Relaxed structures: Co2Al5

In Co2Al5, one Al atom in 20 (next to 6 Al and 6 Co) was replaced by Mn or Cu. All runs used one cell of 28 atoms, in which the atoms and the lattice relaxed.

Co2Al5 (P63/mmc), relaxed in PBEsol (our DFT code):
{"group": "P6_3/mmc", "cell": {"a": 7.61, "c": 7.52}, "sites": [["Al", "2a", 0, 0, 0], ["Al", "6h", 0.0651, 0.5326, 0.75], ["Al", "12k", 0.1942, 0.3885, 0.0605], ["Co", "2c", "1/3", "2/3", 0.25], ["Co", "6h", 0.1269, 0.2538, 0.75]]}

Co2Al5 (P63/mmc), relaxed in SOGGA11 (VASP):
{"group": "P6_3/mmc", "cell": {"a": 7.771, "c": 7.678}, "sites": [["Al", "2a", 0, 0, 0], ["Al", "6h", 0.06, 0.53, 0.75], ["Al", "12k", 0.1929, 0.3858, 0.0621], ["Co", "2c", "1/3", "2/3", 0.25], ["Co", "6h", 0.1302, 0.2603, 0.75]]}

Mn substituting for Al (next to 6 Al and 6 Co) in Co2Al5 (P63/mmc), 1 in 20, spin-polarized, relaxed in PBEsol (our DFT code):
{"group": "P-3m1", "cell": {"a": 7.581, "c": 7.533}, "sites": [["Al", "1a", 0, 0, 0], ["Al", "6i", 0.0665, 0.5332, 0.7478], ["Al", "6i", 0.1898, 0.3795, 0.4371], ["Al", "6i", 0.1956, 0.3912, 0.0589], ["Co", "2d", "1/3", "2/3", 0.2524], ["Co", "6i", 0.1257, 0.2514, 0.7507], ["Mn", "1b", 0, 0, 0.5]]}

Mn substituting for Al (next to 6 Al and 6 Co) in Co2Al5 (P63/mmc), 1 in 20, spin-polarized, relaxed in SOGGA11 (VASP):
{"group": "P-3m1", "cell": {"a": 7.756, "c": 7.692}, "sites": [["Al", "1a", 0, 0, 0], ["Al", "6i", 0.0614, 0.5307, 0.7488], ["Al", "6i", 0.189, 0.378, 0.4352], ["Al", "6i", 0.1942, 0.3885, 0.0606], ["Co", "2d", "1/3", "2/3", 0.2514], ["Co", "6i", 0.13, 0.2599, 0.7518], ["Mn", "1b", 0, 0, 0.5]]}

Mn substituting for Al (next to 6 Al and 6 Co) in Co2Al5 (P63/mmc), 1 in 20, spin-polarized, relaxed in r2SCAN (VASP):
{"group": "P-3m1", "cell": {"a": 7.598, "c": 7.528}, "sites": [["Al", "1a", 0, 0, 0], ["Al", "6i", 0.065, 0.5325, 0.749], ["Al", "6i", 0.1911, 0.3823, 0.4375], ["Al", "6i", 0.1949, 0.3897, 0.06], ["Co", "2d", "1/3", "2/3", 0.2514], ["Co", "6i", 0.1268, 0.2536, 0.7513], ["Mn", "1b", 0, 0, 0.5]]}

Mn substituting for Al (next to 6 Al and 6 Co) in Co2Al5 (P63/mmc), 1 in 20, spin-polarized, relaxed in HSE06 (our DFT code) (doubtful):
{"group": "P-3m1", "cell": {"a": 7.603, "c": 7.571}, "sites": [["Al", "1a", 0, 0, 0], ["Al", "6i", 0.0661, 0.5331, 0.7497], ["Al", "6i", 0.1925, 0.385, 0.4383], ["Al", "6i", 0.1951, 0.3901, 0.0605], ["Co", "2d", "1/3", "2/3", 0.2514], ["Co", "6i", 0.1281, 0.2562, 0.7541], ["Mn", "1b", 0, 0, 0.5]]}

Mn substituting for Al (next to 6 Al and 6 Co) in Co2Al5 (P63/mmc), 1 in 20, spin-polarized, relaxed in HISS (our DFT code) (doubtful):
{"group": "P-3m1", "cell": {"a": 7.6, "c": 7.534}, "sites": [["Al", "1a", 0, 0, 0], ["Al", "6i", 0.0644, 0.5322, 0.7504], ["Al", "6i", 0.1927, 0.3854, 0.4381], ["Al", "6i", 0.195, 0.39, 0.0602], ["Co", "2d", "1/3", "2/3", 0.2513], ["Co", "6i", 0.1273, 0.2546, 0.7541], ["Mn", "1b", 0, 0, 0.5]]}

Cu substituting for Al (next to 6 Al and 6 Co) in Co2Al5 (P63/mmc), 1 in 20, relaxed in PBEsol (our DFT code):
{"group": "P-3m1", "cell": {"a": 7.568, "c": 7.545}, "sites": [["Al", "1a", 0, 0, 0], ["Al", "6i", 0.0667, 0.5334, 0.7461], ["Al", "6i", 0.1889, 0.3777, 0.4371], ["Al", "6i", 0.196, 0.392, 0.0588], ["Co", "2d", "1/3", "2/3", 0.253], ["Co", "6i", 0.1269, 0.2539, 0.7531], ["Cu", "1b", 0, 0, 0.5]]}

Cu substituting for Al (next to 6 Al and 6 Co) in Co2Al5 (P63/mmc), 1 in 20, relaxed in SOGGA11 (VASP):
{"group": "P-3m1", "cell": {"a": 7.746, "c": 7.708}, "sites": [["Al", "1a", 0, 0, 0], ["Al", "6i", 0.062, 0.531, 0.7468], ["Al", "6i", 0.1882, 0.3764, 0.4358], ["Al", "6i", 0.1941, 0.3883, 0.0613], ["Co", "2d", "1/3", "2/3", 0.2516], ["Co", "6i", 0.1316, 0.2633, 0.7545], ["Cu", "1b", 0, 0, 0.5]]}

Cu substituting for Al (next to 6 Al and 6 Co) in Co2Al5 (P63/mmc), 1 in 20, relaxed in r2SCAN (VASP):
{"group": "P-3m1", "cell": {"a": 7.567, "c": 7.54}, "sites": [["Al", "1a", 0, 0, 0], ["Al", "6i", 0.0654, 0.5327, 0.7464], ["Al", "6i", 0.1888, 0.3776, 0.4369], ["Al", "6i", 0.1957, 0.3914, 0.0592], ["Co", "2d", "1/3", "2/3", 0.2529], ["Co", "6i", 0.1271, 0.2543, 0.7532], ["Cu", "1b", 0, 0, 0.5]]}

Cu substituting for Al (next to 6 Al and 6 Co) in Co2Al5 (P63/mmc), 1 in 20, relaxed in HSE06 (our DFT code):
{"group": "P-3m1", "cell": {"a": 7.548, "c": 7.564}, "sites": [["Al", "1a", 0, 0, 0], ["Al", "6i", 0.0684, 0.5342, 0.7465], ["Al", "6i", 0.1889, 0.3778, 0.4364], ["Al", "6i", 0.1961, 0.3921, 0.0596], ["Co", "2d", "1/3", "2/3", 0.2528], ["Co", "6i", 0.129, 0.2579, 0.7548], ["Cu", "1b", 0, 0, 0.5]]}

Cu substituting for Al (next to 6 Al and 6 Co) in Co2Al5 (P63/mmc), 1 in 20, relaxed in HISS (our DFT code):
{"group": "P-3m1", "cell": {"a": 7.504, "c": 7.538}, "sites": [["Al", "1a", 0, 0, 0], ["Al", "6i", 0.0694, 0.5347, 0.7466], ["Al", "6i", 0.1888, 0.3776, 0.436], ["Al", "6i", 0.1961, 0.3922, 0.0598], ["Co", "2d", "1/3", "2/3", 0.2529], ["Co", "6i", 0.1291, 0.2582, 0.7551], ["Cu", "1b", 0, 0, 0.5]]}
